Relaxed structures: PtPd2Cu

Films of PtPd2Cu with (001) faces were cut to different thicknesses. Each has the bulk's composition, and bare surfaces. Indices refer to the conventional cell of the ordered crystal (Cmcm). On the tetragonal axes of the simpler crystal in which Cu and Pt aren't told apart, (001) is of the type {110}. The in-plane lattice was held at the bulk's, and all atoms relaxed.

PtPd2Cu (Cmcm), relaxed in PBEsol:
{"group": "Cmcm", "cell": {"a": 7.592, "b": 7.705, "c": 3.822}, "sites": [["Cu", "4c", 0, 0.1274, 0.25], ["Pd", "8g", 0.2434, 0.124, 0.75], ["Pt", "4c", 0, 0.3739, 0.75]]}

PtPd2Cu (Cmcm), relaxed in r2SCAN+D3(BJ):
{"group": "Cmcm", "cell": {"a": 7.592, "b": 7.72, "c": 3.826}, "sites": [["Cu", "4c", 0, 0.1284, 0.25], ["Pd", "8g", 0.2417, 0.1236, 0.75], ["Pt", "4c", 0, 0.3744, 0.75]]}

The (001) surface of PtPd2Cu (Cmcm), 3.8 Å film, relaxed in r2SCAN:
8
Lattice="5.4433 -0.0021 0 -0.0829 5.4427 0 0 0 14.911" pbc="T T F"
Pd 1.967 0.635 6.471
Pd 4.754 3.464 6.471
Cu 4.769 0.662 6.608
Pt 1.985 3.405 6.625
Pt 3.375 2.036 8.286
Cu 0.591 4.779 8.303
Pd 0.606 1.976 8.44
Pd 3.393 4.805 8.44

The (001) surface of PtPd2Cu (Cmcm), 3.8 Å film, relaxed in PBEsol:
8
Lattice="5.4083 0.0002 0 -0.0802 5.4077 0 0 0 14.911" pbc="T T F"
Pd 1.968 0.637 6.491
Pd 4.72 3.431 6.491
Cu 4.74 0.659 6.605
Pt 1.97 3.388 6.616
Pt 3.358 2.02 8.295
Cu 0.588 4.749 8.307
Pd 0.608 1.977 8.42
Pd 3.361 4.771 8.42

The (001) surface of PtPd2Cu (Cmcm), 3.8 Å film, relaxed in r2SCAN+D3(BJ):
8
Lattice="5.4137 -0.005 0 -0.0854 5.4131 0 0 0 14.911" pbc="T T F"
Pd 1.956 0.633 6.463
Pd 4.725 3.443 6.463
Cu 4.738 0.661 6.605
Pt 1.976 3.382 6.613
Pt 3.353 2.026 8.298
Cu 0.591 4.747 8.307
Pd 0.604 1.965 8.448
Pd 3.372 4.775 8.448

The (001) surface of PtPd2Cu (Cmcm), 5.7 Å film, relaxed in r2SCAN:
12
Lattice="5.4433 -0.0021 0 -0.0829 5.4427 0 0 0 16.8221" pbc="T T F"
Pd 1.996 0.656 6.464
Pt 1.983 3.407 6.549
Pd 4.735 3.435 6.464
Cu 4.759 0.672 6.684
Pd 0.619 2.014 8.411
Pt 3.361 2.05 8.411
Cu 0.614 4.756 8.411
Pd 3.356 4.792 8.411
Cu 4.759 0.672 10.138
Pt 1.983 3.407 10.273
Pd 1.996 0.656 10.358
Pd 4.735 3.435 10.358

The (001) surface of PtPd2Cu (Cmcm), 5.7 Å film, relaxed in PBEsol:
12
Lattice="5.4083 0.0002 0 -0.0802 5.4077 0 0 0 16.8221" pbc="T T F"
Pd 1.988 0.654 6.491
Pd 4.703 3.411 6.491
Pt 1.968 3.39 6.561
Cu 4.732 0.667 6.678
Pd 0.618 2.007 8.411
Pt 3.348 2.03 8.411
Cu 0.604 4.734 8.411
Pd 3.331 4.76 8.411
Cu 4.732 0.667 10.144
Pd 1.988 0.654 10.331
Pt 1.968 3.39 10.261
Pd 4.703 3.411 10.331

The (001) surface of PtPd2Cu (Cmcm), 5.7 Å film, relaxed in r2SCAN+D3(BJ):
12
Lattice="5.4137 -0.005 0 -0.0854 5.4131 0 0 0 16.8221" pbc="T T F"
Pd 1.984 0.65 6.456
Pt 1.972 3.386 6.538
Pd 4.708 3.415 6.456
Cu 4.73 0.669 6.673
Pd 0.615 2.001 8.411
Pt 3.34 2.038 8.411
Cu 0.61 4.728 8.411
Pd 3.337 4.764 8.411
Cu 4.73 0.669 10.149
Pt 1.972 3.386 10.284
Pd 1.984 0.65 10.366
Pd 4.708 3.415 10.366

The (001) surface of PtPd2Cu (Cmcm), 7.6 Å film, relaxed in r2SCAN:
16
Lattice="5.4433 -0.0021 0 -0.0829 5.4427 0 0 0 18.7331" pbc="T T F"
Pd 1.956 0.627 6.47
Pt 1.993 3.397 6.526
Pd 4.763 3.476 6.47
Cu 4.761 0.67 6.639
Pt 3.363 2.048 8.339
Pd 0.614 2.006 8.414
Cu 0.627 4.743 8.432
Pd 3.364 4.797 8.414
Pd 1.997 0.644 10.319
Cu 4.733 0.698 10.301
Pd 4.746 3.434 10.319
Pt 1.997 3.393 10.394
Cu 0.6 4.77 12.094
Pt 3.367 2.043 12.207
Pd 0.598 1.965 12.263
Pd 3.404 4.814 12.263

The (001) surface of PtPd2Cu (Cmcm), 7.6 Å film, relaxed in PBEsol:
16
Lattice="5.4083 0.0002 0 -0.0802 5.4077 0 0 0 18.7331" pbc="T T F"
Pd 1.959 0.631 6.503
Pt 1.976 3.382 6.546
Pd 4.726 3.44 6.503
Cu 4.734 0.665 6.646
Pd 0.616 2 8.42
Pt 3.348 2.03 8.357
Cu 0.618 4.72 8.436
Pd 3.338 4.762 8.42
Pd 1.99 0.646 10.313
Cu 4.711 0.688 10.297
Pd 4.712 3.408 10.313
Pt 1.98 3.378 10.376
Cu 0.594 4.743 12.087
Pd 0.602 1.968 12.23
Pt 3.352 2.026 12.187
Pd 3.369 4.777 12.23

The (001) surface of PtPd2Cu (Cmcm), 7.6 Å film, relaxed in r2SCAN+D3(BJ):
16
Lattice="5.4137 -0.005 0 -0.0854 5.4131 0 0 0 18.7331" pbc="T T F"
Pd 1.944 0.624 6.464
Pt 1.981 3.377 6.519
Pd 4.733 3.455 6.464
Cu 4.73 0.669 6.632
Pt 3.343 2.035 8.342
Pd 0.61 1.994 8.414
Cu 0.62 4.718 8.431
Pd 3.343 4.769 8.414
Pd 1.985 0.639 10.319
Cu 4.708 0.69 10.302
Pd 4.719 3.414 10.319
Pt 1.986 3.373 10.391
Cu 0.599 4.739 12.101
Pt 3.347 2.031 12.214
Pd 0.595 1.953 12.269
Pd 3.384 4.784 12.269

The (001) surface of PtPd2Cu (Cmcm), 9.6 Å film, relaxed in r2SCAN:
20
Lattice="5.4433 -0.0021 0 -0.0829 5.4427 0 0 0 20.6441" pbc="T T F"
Pd 1.971 0.635 6.458
Pt 1.987 3.403 6.527
Pd 4.755 3.461 6.458
Cu 4.76 0.671 6.625
Pt 3.36 2.051 8.336
Pd 0.607 1.992 8.408
Cu 0.624 4.746 8.407
Pd 3.378 4.804 8.408
Pd 1.998 0.651 10.322
Cu 4.729 0.702 10.322
Pt 1.987 3.403 10.322
Pd 4.739 3.434 10.322
Pd 0.607 1.992 12.236
Cu 0.624 4.746 12.237
Pd 3.378 4.804 12.236
Pt 3.36 2.051 12.309
Cu 4.76 0.671 14.019
Pt 1.987 3.403 14.118
Pd 1.971 0.635 14.186
Pd 4.755 3.461 14.186

The (001) surface of PtPd2Cu (Cmcm), 9.6 Å film, relaxed in PBEsol:
20
Lattice="5.4083 0.0002 0 -0.0802 5.4077 0 0 0 20.6441" pbc="T T F"
Pd 1.968 0.637 6.499
Pd 4.721 3.431 6.499
Cu 4.732 0.666 6.642
Pt 1.971 3.387 6.553
Pd 0.611 1.99 8.421
Pt 3.345 2.033 8.359
Cu 0.613 4.725 8.424
Pd 3.347 4.767 8.421
Pd 1.991 0.652 10.322
Cu 4.708 0.69 10.322
Pt 1.973 3.385 10.322
Pd 4.706 3.407 10.322
Pd 0.611 1.99 12.224
Cu 0.613 4.725 12.22
Pd 3.347 4.767 12.224
Pt 3.345 2.033 12.285
Cu 4.732 0.666 14.002
Pd 1.968 0.637 14.145
Pt 1.971 3.387 14.091
Pd 4.721 3.431 14.145

The (001) surface of PtPd2Cu (Cmcm), 9.6 Å film, relaxed in r2SCAN+D3(BJ):
20
Lattice="5.4137 -0.005 0 -0.0854 5.4131 0 0 0 20.6441" pbc="T T F"
Pd 1.959 0.631 6.458
Pt 1.976 3.382 6.524
Pd 4.727 3.44 6.458
Cu 4.731 0.668 6.623
Pt 3.341 2.037 8.343
Pd 0.604 1.981 8.411
Cu 0.618 4.72 8.412
Pd 3.357 4.775 8.411
Pd 1.985 0.645 10.322
Cu 4.705 0.694 10.322
Pt 1.976 3.383 10.322
Pd 4.713 3.414 10.322
Pd 0.604 1.981 12.233
Cu 0.618 4.72 12.233
Pd 3.357 4.775 12.233
Pt 3.341 2.037 12.301
Cu 4.731 0.668 14.021
Pt 1.976 3.382 14.12
Pd 1.959 0.631 14.186
Pd 4.727 3.44 14.186
